Relaxed structures: Si4Ge3C

A uniaxial stress strained Si4Ge3C along [111]. Positive strain is tensile. Indices refer to the conventional cell of the ordered crystal (P-43m). The atoms and the rest of the lattice relaxed, so that the only stress is the imposed one.

Si4Ge3C (P-43m), +1% uniaxial strain along [111], relaxed in PBE (VASP):
{"group": "R3m", "cell": {"a": 7.461, "c": 9.244}, "sites": [["C", "3a", 0, 0, 0.4997], ["Ge", "9b", 0.0004, 0.5002, 0.5007], ["Si", "3a", 0, 0, 0.721], ["Si", "9b", 0.1852, 0.3705, 0.0924]]}

Si4Ge3C (P-43m), +2% uniaxial strain along [111], relaxed in PBE (VASP):
{"group": "R3m", "cell": {"a": 7.45, "c": 9.336}, "sites": [["C", "3a", 0, 0, 0.4993], ["Ge", "9b", 0.0009, 0.5004, 0.5014], ["Si", "3a", 0, 0, 0.7201], ["Si", "9b", 0.1851, 0.3701, 0.0921]]}

Si4Ge3C (P-43m), +3% uniaxial strain along [111], relaxed in PBE (VASP):
{"group": "R3m", "cell": {"a": 7.438, "c": 9.427}, "sites": [["C", "3a", 0, 0, 0.4988], ["Ge", "9b", 0.0013, 0.5007, 0.502], ["Si", "3a", 0, 0, 0.7193], ["Si", "9b", 0.1849, 0.3698, 0.0919]]}

Si4Ge3C (P-43m), +3% uniaxial strain along [111], other dimensions held, relaxed in PBE (VASP):
{"group": "R3m", "cell": {"a": 7.473, "c": 9.427}, "sites": [["C", "3a", 0, 0, 0.499], ["Ge", "9b", 0.0011, 0.5005, 0.5017], ["Si", "3a", 0, 0, 0.7198], ["Si", "9b", 0.1849, 0.3698, 0.092]]}
